Computed properties of MnNi2 (Fd-3m)

MnNi2 was modelled from NbCo2 (Fd-3m) by replacing Co by Ni, then replacing Nb by Mn.

Method
We optimised the atoms and lattice with plane-wave r2SCAN in our DFT code, keeping the symmetry. For comparison we relaxed it with the hybrid HSE06 (our DFT code), PBEsol (our DFT code) and the machine-learned potential PET-OMat-S.

Computing times, on virtual CPUs of a shared AMD EPYC server
Method | k-points | One run
r2SCAN (our DFT code) | 9×9×9 | 46 s on 1 CPU
r2SCAN (VASP) | 9×9×9 | not given
PBEsol (our DFT code) | 9×9×9 | 22 s on 1 CPU
r2SCAN+SOC (VASP) | 9×9×9 | not given
r2SCAN+rVV10 (our DFT code) | 9×9×9 | 27 s on 1 CPU
OFR2 (VASP) | 9×9×9 | not given
HSE06 (our DFT code) | 7×7×7 | 45 s on 8 CPUs
HSEsol (our DFT code) | 7×7×7 | 43 s on 8 CPUs
PET-OMat-S | n/a | 1 s on 1 CPU
One run is the wall time to compute the 6-atom cell from scratch, at fixed geometry with those k-points, plus any analysis of its bands, orbitals and charges, which differs between methods.

The formation energy's elemental references include antiferromagnetic fcc Mn. HSE06 tends to make a metal's bands too wide and its moments too large, so a GGA is often nearer to measurement. The density of states is a broadened average over interpolated bands, and can be 20% or more from the value at the Fermi level itself. Bulk MnNi2 was computed with parallel spins. At its relaxed geometry under PBEsol, the lower of two antiparallel starts ends about 40 meV per magnetic atom lower, so the moment, gap and stability given are not the ground state's.

Structure
Cubic, Fd-3m (No. 227, origin choice 1), with a = 6.611 Å
Ni 16d (0.125, 0.125, 0.625)
Mn 8a (0, 0, 0)

Properties
Property | r2SCAN | HSE06 | PBEsol | PET-OMat-S
Formation energy (eV/atom) | −0.164 | −0.156 | 0.055 | −0.032
Spin moment per atom (μB) | 1.74 | 1.87 | 1.63 | n/a
Volume per atom (Å³) | 12.04 | 12.52 | 11.65 | 12.19
Bulk modulus (GPa) | n/a | n/a | 179 | 139
Density of states at E_F (states/eV per atom) | 0.78 | 0.52 | 0.96 | n/a
Shear modulus (GPa) | n/a | n/a | 92 | 71
Debye temperature from elasticity (K) | n/a | n/a | 491 | 434
Highest phonon at Γ (cm⁻¹) | 409 | 399 | 436 | 408

It has no band gap in r2SCAN, and the states at the Fermi level are mainly Ni d. It has none in HSE06 or HSEsol either. LDA in the program VASP disagrees on the formation energy, giving 0.181 eV/atom.

Stability
At 0 K, r2SCAN finds no imaginary vibration at the zone centre, though HSE06 finds almost no stiffness against one strain.